Relaxed structures: AgInSSe

In AgInSSe, a fraction x of the Ag atoms was replaced by Cu. Every composition used one cell of 8 atoms with 2 of these sites, and the atoms and the lattice relaxed.

AgInSSe (Cc), relaxed in HSE06 (our DFT code):
{"group": "Cc", "cell": {"a": 8.539, "b": 8.548, "c": 7.167, "beta": 125.95}, "sites": [["Ag", "4a", 0.4986, 0.3593, 0.501], ["In", "4a", 0.4835, 0.1218, 0.9993], ["S", "4a", 0.3692, 0.1141, 0.248], ["Se", "4a", 0.3587, 0.3739, 0.7517]]}

AgInSSe (Cc), relaxed in r2SCAN (our DFT code):
{"group": "Cc", "cell": {"a": 8.507, "b": 8.525, "c": 7.151, "beta": 125.93}, "sites": [["Ag", "4a", 0.4981, 0.3544, 0.5014], ["In", "4a", 0.4843, 0.1229, 0.9991], ["S", "4a", 0.3662, 0.1138, 0.2458], ["Se", "4a", 0.3614, 0.3774, 0.7537]]}

CuAgIn2S2Se2 (P1), relaxed in HSE06 (our DFT code):
8
Lattice="4.1322 -4.1352 -0.0001 4.1287 4.1317 -0.0274 -4.0762 -0.0171 5.8095" pbc="T T T"
In 4.266 0.997 -0.015
S 4.196 -1.09 1.36
Se 0.146 -0.921 1.372
In 2.241 -1.019 2.896
Ag 2.121 2.96 2.878
S 2.278 0.948 4.427
Se -2.021 1.03 4.42
Cu 0.043 -2.986 5.801

CuAgIn2S2Se2 (P1), relaxed in PBEsol (our DFT code):
8
Lattice="4.0647 -4.069 -0.0008 4.0627 4.0671 -0.0288 -4.0119 -0.0181 5.7874" pbc="T T T"
In 4.199 0.989 -0.015
S 4.167 -1.119 1.346
Se 0.103 -0.851 1.367
In 2.208 -1.002 2.885
Ag 2.074 2.893 2.864
Se -2.037 0.971 4.404
S 2.293 0.973 4.416
Cu 0.043 -2.933 5.777

CuAgIn2S2Se2 (P1), relaxed in LDA (SIESTA):
8
Lattice="4.0413 -4.0466 0.0053 4.0393 4.0446 -0.0321 -3.9868 -0.0247 5.7792" pbc="T T T"
In 4.175 0.99 -0.015
S 4.151 -1.104 1.35
Se 0.096 -0.839 1.374
In 2.2 -0.998 2.884
Ag 2.047 2.836 2.857
Se -2.018 0.948 4.382
S 2.286 0.964 4.415
Cu 0.044 -2.902 5.774

CuInSSe (Cc), relaxed in HSE06 (our DFT code):
{"group": "Cc", "cell": {"a": 8.046, "b": 8.049, "c": 6.987, "beta": 125.09}, "sites": [["Cu", "4a", 0.4999, 0.3595, 0.5004], ["In", "4a", 0.4816, 0.1208, 0.9998], ["S", "4a", 0.3531, 0.1334, 0.2499], ["Se", "4a", 0.3753, 0.3886, 0.7499]]}

CuInSSe (Cc), relaxed in LDA (SIESTA):
{"group": "Cc", "cell": {"a": 7.908, "b": 7.912, "c": 6.897, "beta": 124.92}, "sites": [["Cu", "4a", 0.2483, 0.393, 0.5003], ["In", "4a", 0.2696, 0.13, 0.9998], ["S", "4a", 0.153, 0.3898, 0.7502], ["Se", "4a", 0.1191, 0.1439, 0.2497]]}
